Relaxed structures: Ta4MoCr

One point defect at a time was put into Ta4MoCr: Ta-on-Cr antisite; Mo vacancy; Ta-on-Mo antisite. The perfect cell has 24 atoms. Its lattice was held, and the atoms relaxed.

Ta4MoCr (P4/mmm), relaxed in PBEsol:
{"group": "P4/mmm", "cell": {"a": 3.162, "c": 9.683}, "sites": [["Cr", "1d", 0.5, 0.5, 0.5], ["Mo", "1a", 0, 0, 0], ["Ta", "2g", 0, 0, 0.347], ["Ta", "2h", 0.5, 0.5, 0.163]]}

Ta4MoCr (P4/mmm), relaxed in r2SCAN+rVV10:
{"group": "P4/mmm", "cell": {"a": 3.174, "c": 9.727}, "sites": [["Cr", "1d", 0.5, 0.5, 0.5], ["Mo", "1a", 0, 0, 0], ["Ta", "2g", 0, 0, 0.3478], ["Ta", "2h", 0.5, 0.5, 0.1621]]}

A neutral Ta-on-Cr antisite in Ta4MoCr (P4/mmm), 24-atom cell, relaxed in r2SCAN:
{"group": "I4/mmm", "cell": {"a": 6.365, "c": 19.512}, "sites": [["Cr", "2a", 0, 0, 0], ["Cr", "4c", 0, 0.5, 0], ["Mo", "8f", 0.25, 0.25, 0.25], ["Ta", "2b", 0, 0, 0.5], ["Ta", "4e", 0, 0, 0.1706], ["Ta", "4e", 0, 0, 0.3317], ["Ta", "8g", 0, 0.5, 0.1696], ["Ta", "16m", 0.2442, 0.2442, 0.0775]]}

A neutral Ta-on-Cr antisite in Ta4MoCr (P4/mmm), 24-atom cell, relaxed in PBEsol:
{"group": "I4/mmm", "cell": {"a": 6.324, "c": 19.365}, "sites": [["Cr", "2a", 0, 0, 0], ["Cr", "4c", 0, 0.5, 0], ["Mo", "8f", 0.25, 0.25, 0.25], ["Ta", "2b", 0, 0, 0.5], ["Ta", "4e", 0, 0, 0.1701], ["Ta", "4e", 0, 0, 0.3319], ["Ta", "8g", 0, 0.5, 0.169], ["Ta", "16m", 0.2448, 0.2448, 0.078]]}

A neutral Ta-on-Cr antisite in Ta4MoCr (P4/mmm), 24-atom cell, relaxed in r2SCAN+rVV10:
{"group": "I4/mmm", "cell": {"a": 6.348, "c": 19.454}, "sites": [["Cr", "2a", 0, 0, 0], ["Cr", "4c", 0, 0.5, 0], ["Mo", "8f", 0.25, 0.25, 0.25], ["Ta", "2b", 0, 0, 0.5], ["Ta", "4e", 0, 0, 0.1705], ["Ta", "4e", 0, 0, 0.3318], ["Ta", "8g", 0, 0.5, 0.1694], ["Ta", "16m", 0.2443, 0.2443, 0.0776]]}

A neutral Mo vacancy in Ta4MoCr (P4/mmm), 24-atom cell, relaxed in r2SCAN:
{"group": "I4/mmm", "cell": {"a": 6.365, "c": 19.512}, "sites": [["Cr", "8f", 0.25, 0.25, 0.25], ["Mo", "2b", 0, 0, 0.5], ["Mo", "4c", 0, 0.5, 0], ["Ta", "4e", 0, 0, 0.1758], ["Ta", "4e", 0, 0, 0.3268], ["Ta", "8g", 0, 0.5, 0.1733], ["Ta", "16m", 0.248, 0.248, 0.0798]]}

A neutral Mo vacancy in Ta4MoCr (P4/mmm), 24-atom cell, relaxed in PBEsol:
{"group": "I4/mmm", "cell": {"a": 6.324, "c": 19.365}, "sites": [["Cr", "8f", 0.25, 0.25, 0.25], ["Mo", "2b", 0, 0, 0.5], ["Mo", "4c", 0, 0.5, 0], ["Ta", "4e", 0, 0, 0.1754], ["Ta", "4e", 0, 0, 0.3273], ["Ta", "8g", 0, 0.5, 0.1729], ["Ta", "16m", 0.2476, 0.2476, 0.0802]]}

A neutral Mo vacancy in Ta4MoCr (P4/mmm), 24-atom cell, relaxed in r2SCAN+rVV10:
{"group": "I4/mmm", "cell": {"a": 6.348, "c": 19.454}, "sites": [["Cr", "8f", 0.25, 0.25, 0.25], ["Mo", "2b", 0, 0, 0.5], ["Mo", "4c", 0, 0.5, 0], ["Ta", "4e", 0, 0, 0.1758], ["Ta", "4e", 0, 0, 0.3269], ["Ta", "8g", 0, 0.5, 0.1733], ["Ta", "16m", 0.2477, 0.2477, 0.0799]]}

A neutral Ta-on-Mo antisite in Ta4MoCr (P4/mmm), 24-atom cell, relaxed in r2SCAN:
{"group": "I4/mmm", "cell": {"a": 6.365, "c": 19.512}, "sites": [["Cr", "8f", 0.25, 0.25, 0.25], ["Mo", "2b", 0, 0, 0.5], ["Mo", "4c", 0, 0.5, 0], ["Ta", "2a", 0, 0, 0], ["Ta", "4e", 0, 0, 0.1727], ["Ta", "4e", 0, 0, 0.325], ["Ta", "8g", 0, 0.5, 0.1743], ["Ta", "16m", 0.2474, 0.2474, 0.418]]}

A neutral Ta-on-Mo antisite in Ta4MoCr (P4/mmm), 24-atom cell, relaxed in PBEsol:
{"group": "I4/mmm", "cell": {"a": 6.324, "c": 19.365}, "sites": [["Cr", "8f", 0.25, 0.25, 0.25], ["Mo", "2b", 0, 0, 0.5], ["Mo", "4c", 0, 0.5, 0], ["Ta", "2a", 0, 0, 0], ["Ta", "4e", 0, 0, 0.1725], ["Ta", "4e", 0, 0, 0.3255], ["Ta", "8g", 0, 0.5, 0.1738], ["Ta", "16m", 0.2477, 0.2477, 0.4175]]}

A neutral Ta-on-Mo antisite in Ta4MoCr (P4/mmm), 24-atom cell, relaxed in r2SCAN+rVV10:
{"group": "I4/mmm", "cell": {"a": 6.348, "c": 19.454}, "sites": [["Cr", "8f", 0.25, 0.25, 0.25], ["Mo", "2b", 0, 0, 0.5], ["Mo", "4c", 0, 0.5, 0], ["Ta", "2a", 0, 0, 0], ["Ta", "4e", 0, 0, 0.1727], ["Ta", "4e", 0, 0, 0.3251], ["Ta", "8g", 0, 0.5, 0.1742], ["Ta", "16m", 0.2474, 0.2474, 0.4179]]}
